Relaxed structures: BaAl2HfO6

In BaAl2HfO6, every Al atom was replaced by Sc, Ti, Fe or Bi. Each began in the structure of BaAl2HfO6, and the atoms and the lattice relaxed within its symmetry.

BaFe2HfO6 (P4/mmm), held on the lattice of BaAl2HfO6, spin-polarized, relaxed in PBE:
{"group": "P4/mmm", "cell": {"a": 3.771, "c": 7.519}, "sites": [["Ba", "1d", 0.5, 0.5, 0.5], ["Fe", "2g", 0, 0, 0.2465], ["Hf", "1c", 0.5, 0.5, 0], ["O", "1a", 0, 0, 0], ["O", "1b", 0, 0, 0.5], ["O", "4i", 0, 0.5, 0.2033]]}
